Crystal record: Ag2Cu2Cd2SnGeSe8 (C2)

Ag2Cu2Cd2SnGeSe8 was built from AgCuCdGeSe4 (I-4) by replacing 50% of the Ge by Sn in an ordered pattern.

How was it computed?
Structure relaxed by PBEsol in the program VASP. Also run on that structure: the hybrid HSE06 (VASP). Relaxed separately: the machine-learned potential MACE-MPA-0 and r2SCAN (VASP).

Computing times, on virtual CPUs of a shared Intel Xeon server
Method | k-points | One run
PBEsol (VASP) | 4×4×3 | 3.3 min on 4 CPUs
r2SCAN (VASP) | 4×4×3 | 4.1 min on 16 CPUs
HSE06 (VASP) | 2×2×2 | 4.5 min on 12 CPUs
sX-LDA (VASP) | 2×2×2 | 9.4 min on 12 CPUs
MACE-MPA-0 | n/a | under 1 s on 1 CPU
One run is the wall time to compute the 16-atom cell from scratch, at fixed geometry with those k-points, plus any analysis of its bands, orbitals and charges, which differs between methods.

Where are the atoms?
data_Ag2Cu2Cd2SnGeSe8
_symmetry_space_group_name_H-M 'C2'
_symmetry_Int_Tables_number 5
_cell_length_a 8.337
_cell_length_b 11.445
_cell_length_c 8.341
_cell_angle_alpha 90
_cell_angle_beta 90.04
_cell_angle_gamma 90
loop_
_atom_site_label
_atom_site_fract_x
_atom_site_fract_y
_atom_site_fract_z
Cu1 0.2503 0.7501 0.2431
Sn1 0 0.9991 0.5
Ge1 0 0.5012 0
Se1 0.0126 0.1353 0.7446
Se2 0.0176 0.6294 0.2313
Se3 0.2559 0.3621 0.5163
Se4 0.2687 0.8732 0.0138
Ag1 0.2561 0.25 0.246
Cd1 0 0.5002 0.5
Cd2 0 0.9992 0

Cd has 4 Se at 2.64 to 2.69 Å; Cu has 4 Se at 2.38 Å; Ag has 4 Se at 2.58 to 2.60 Å.

What is known of its stability?
At 0 K, MACE-MPA-0 finds no imaginary vibration at the zone centre.

What does the calculation predict?
Property | Method and value
Band gap (eV) | PBEsol gives 0.00, HSE06 gives 0.68
Formation energy (eV/atom) | PBEsol gives −0.298, MACE-MPA-0 gives −0.350
Volume per atom (Å³) | PBEsol gives 24.87, MACE-MPA-0 gives 26.38, r2SCAN gives 25.46
Bulk modulus (GPa) | MACE-MPA-0 gives 46

It has no band gap in PBEsol.